Relaxed structures: TaNO

Biaxial strain was applied to TaNO in the (100) plane. Positive strain is tensile. The atoms and the rest of the lattice relaxed, so that the only stress is the imposed one.

TaNO (C2/m), relaxed in r2SCAN+SOC:
{"group": "C2/m", "cell": {"a": 13.059, "b": 3.855, "c": 6.719, "beta": 107.68}, "sites": [["N", "4i", 0.0543, 0, 0.8632], ["N", "4i", 0.2414, 0.5, 0.8523], ["O", "4i", 0.1352, 0.5, 0.2109], ["O", "4i", 0.1402, 0, 0.5065], ["Ta", "4i", 0.1023, 0, 0.2076], ["Ta", "4i", 0.1885, 0, 0.8047]]}

TaNO (C2/m), -2.4% biaxial strain in the (100) plane, relaxed in r2SCAN:
{"group": "C2/m", "cell": {"a": 13.281, "b": 3.765, "c": 6.561, "beta": 105.87}, "sites": [["N", "4i", 0.0558, 0, 0.8611], ["N", "4i", 0.2452, 0.5, 0.851], ["O", "4i", 0.1341, 0.5, 0.2108], ["O", "4i", 0.1385, 0, 0.5059], ["Ta", "4i", 0.0965, 0, 0.2028], ["Ta", "4i", 0.1905, 0, 0.8035]]}

TaNO (C2/m), -2.4% biaxial strain in the (100) plane, relaxed in PBEsol:
{"group": "C2/m", "cell": {"a": 13.263, "b": 3.768, "c": 6.532, "beta": 105.76}, "sites": [["N", "4i", 0.0558, 0, 0.86], ["N", "4i", 0.2452, 0.5, 0.8513], ["O", "4i", 0.1344, 0.5, 0.2096], ["O", "4i", 0.1394, 0, 0.5054], ["Ta", "4i", 0.0966, 0, 0.2007], ["Ta", "4i", 0.1916, 0, 0.804]]}

TaNO (C2/m), -2.4% biaxial strain in the (100) plane, relaxed in r2SCAN+SOC:
{"group": "C2/m", "cell": {"a": 13.278, "b": 3.762, "c": 6.557, "beta": 105.87}, "sites": [["N", "4i", 0.0559, 0, 0.8613], ["N", "4i", 0.2451, 0.5, 0.8509], ["O", "4i", 0.1341, 0.5, 0.2111], ["O", "4i", 0.1384, 0, 0.5059], ["Ta", "4i", 0.0965, 0, 0.2027], ["Ta", "4i", 0.1905, 0, 0.8034]]}

TaNO (C2/m), -1.2% biaxial strain in the (100) plane, relaxed in r2SCAN:
{"group": "C2/m", "cell": {"a": 13.17, "b": 3.811, "c": 6.641, "beta": 106.82}, "sites": [["N", "4i", 0.055, 0, 0.862], ["N", "4i", 0.2432, 0.5, 0.8518], ["O", "4i", 0.1347, 0.5, 0.2107], ["O", "4i", 0.1394, 0, 0.506], ["Ta", "4i", 0.0995, 0, 0.205], ["Ta", "4i", 0.1894, 0, 0.8041]]}

TaNO (C2/m), -1.2% biaxial strain in the (100) plane, relaxed in PBEsol:
{"group": "C2/m", "cell": {"a": 13.152, "b": 3.814, "c": 6.613, "beta": 106.74}, "sites": [["N", "4i", 0.055, 0, 0.861], ["N", "4i", 0.2431, 0.5, 0.852], ["O", "4i", 0.1348, 0.5, 0.2094], ["O", "4i", 0.1403, 0, 0.5055], ["Ta", "4i", 0.0997, 0, 0.2028], ["Ta", "4i", 0.1905, 0, 0.8046]]}

TaNO (C2/m), -1.2% biaxial strain in the (100) plane, relaxed in r2SCAN+SOC:
{"group": "C2/m", "cell": {"a": 13.167, "b": 3.809, "c": 6.638, "beta": 106.82}, "sites": [["N", "4i", 0.055, 0, 0.8622], ["N", "4i", 0.2432, 0.5, 0.8517], ["O", "4i", 0.1347, 0.5, 0.2109], ["O", "4i", 0.1393, 0, 0.506], ["Ta", "4i", 0.0995, 0, 0.2049], ["Ta", "4i", 0.1894, 0, 0.804]]}

TaNO (C2/m), +1.2% biaxial strain in the (100) plane, relaxed in r2SCAN:
{"group": "C2/m", "cell": {"a": 12.957, "b": 3.903, "c": 6.803, "beta": 108.43}, "sites": [["N", "4i", 0.0536, 0, 0.864], ["N", "4i", 0.2398, 0.5, 0.8528], ["O", "4i", 0.1354, 0.5, 0.211], ["O", "4i", 0.141, 0, 0.5071], ["Ta", "4i", 0.1048, 0, 0.211], ["Ta", "4i", 0.1879, 0, 0.8057]]}

TaNO (C2/m), +1.2% biaxial strain in the (100) plane, relaxed in PBEsol:
{"group": "C2/m", "cell": {"a": 12.937, "b": 3.907, "c": 6.773, "beta": 108.45}, "sites": [["N", "4i", 0.0537, 0, 0.8637], ["N", "4i", 0.2394, 0.5, 0.853], ["O", "4i", 0.1354, 0.5, 0.2096], ["O", "4i", 0.1418, 0, 0.5066], ["Ta", "4i", 0.1051, 0, 0.2085], ["Ta", "4i", 0.1889, 0, 0.806]]}

TaNO (C2/m), +1.2% biaxial strain in the (100) plane, relaxed in r2SCAN+SOC:
{"group": "C2/m", "cell": {"a": 12.953, "b": 3.901, "c": 6.799, "beta": 108.43}, "sites": [["N", "4i", 0.0537, 0, 0.8642], ["N", "4i", 0.2398, 0.5, 0.8527], ["O", "4i", 0.1355, 0.5, 0.2111], ["O", "4i", 0.1409, 0, 0.5071], ["Ta", "4i", 0.1048, 0, 0.2108], ["Ta", "4i", 0.1879, 0, 0.8055]]}

TaNO (C2/m), +2.4% biaxial strain in the (100) plane, relaxed in r2SCAN:
{"group": "C2/m", "cell": {"a": 12.852, "b": 3.95, "c": 6.883, "beta": 109.06}, "sites": [["N", "4i", 0.0531, 0, 0.8647], ["N", "4i", 0.2384, 0.5, 0.8532], ["O", "4i", 0.1357, 0.5, 0.2113], ["O", "4i", 0.1418, 0, 0.5079], ["Ta", "4i", 0.1071, 0, 0.2148], ["Ta", "4i", 0.1876, 0, 0.8067]]}

TaNO (C2/m), +2.4% biaxial strain in the (100) plane, relaxed in PBEsol:
{"group": "C2/m", "cell": {"a": 12.831, "b": 3.953, "c": 6.854, "beta": 109.13}, "sites": [["N", "4i", 0.0532, 0, 0.865], ["N", "4i", 0.2378, 0.5, 0.8533], ["O", "4i", 0.1356, 0.5, 0.2099], ["O", "4i", 0.1424, 0, 0.5074], ["Ta", "4i", 0.1074, 0, 0.212], ["Ta", "4i", 0.1885, 0, 0.8069]]}

TaNO (C2/m), +2.4% biaxial strain in the (100) plane, relaxed in r2SCAN+SOC:
{"group": "C2/m", "cell": {"a": 12.848, "b": 3.947, "c": 6.88, "beta": 109.06}, "sites": [["N", "4i", 0.0531, 0, 0.8649], ["N", "4i", 0.2384, 0.5, 0.8531], ["O", "4i", 0.1358, 0.5, 0.2114], ["O", "4i", 0.1416, 0, 0.5078], ["Ta", "4i", 0.107, 0, 0.2144], ["Ta", "4i", 0.1876, 0, 0.8064]]}

TaNO (C2/m), +2.4% biaxial strain in the (100) plane, other dimensions held, relaxed in r2SCAN:
{"group": "C2/m", "cell": {"a": 13.091, "b": 3.95, "c": 6.883, "beta": 108.07}, "sites": [["N", "4i", 0.0533, 0, 0.8623], ["N", "4i", 0.2411, 0.5, 0.8545], ["O", "4i", 0.1339, 0.5, 0.211], ["O", "4i", 0.1427, 0, 0.5085], ["Ta", "4i", 0.1052, 0, 0.2151], ["Ta", "4i", 0.1875, 0, 0.808]]}

TaNO (C2/m), +2.4% biaxial strain in the (100) plane, other dimensions held, relaxed in PBEsol:
{"group": "C2/m", "cell": {"a": 13.073, "b": 3.953, "c": 6.853, "beta": 108.04}, "sites": [["N", "4i", 0.0535, 0, 0.863], ["N", "4i", 0.2407, 0.5, 0.8547], ["O", "4i", 0.134, 0.5, 0.2099], ["O", "4i", 0.1431, 0, 0.5081], ["Ta", "4i", 0.1054, 0, 0.2121], ["Ta", "4i", 0.1884, 0, 0.808]]}

TaNO (C2/m), +2.4% biaxial strain in the (100) plane, other dimensions held, relaxed in r2SCAN+SOC:
{"group": "C2/m", "cell": {"a": 13.088, "b": 3.947, "c": 6.88, "beta": 108.08}, "sites": [["N", "4i", 0.0533, 0, 0.8625], ["N", "4i", 0.2411, 0.5, 0.8544], ["O", "4i", 0.134, 0.5, 0.2111], ["O", "4i", 0.1426, 0, 0.5085], ["Ta", "4i", 0.1051, 0, 0.2148], ["Ta", "4i", 0.1875, 0, 0.8078]]}
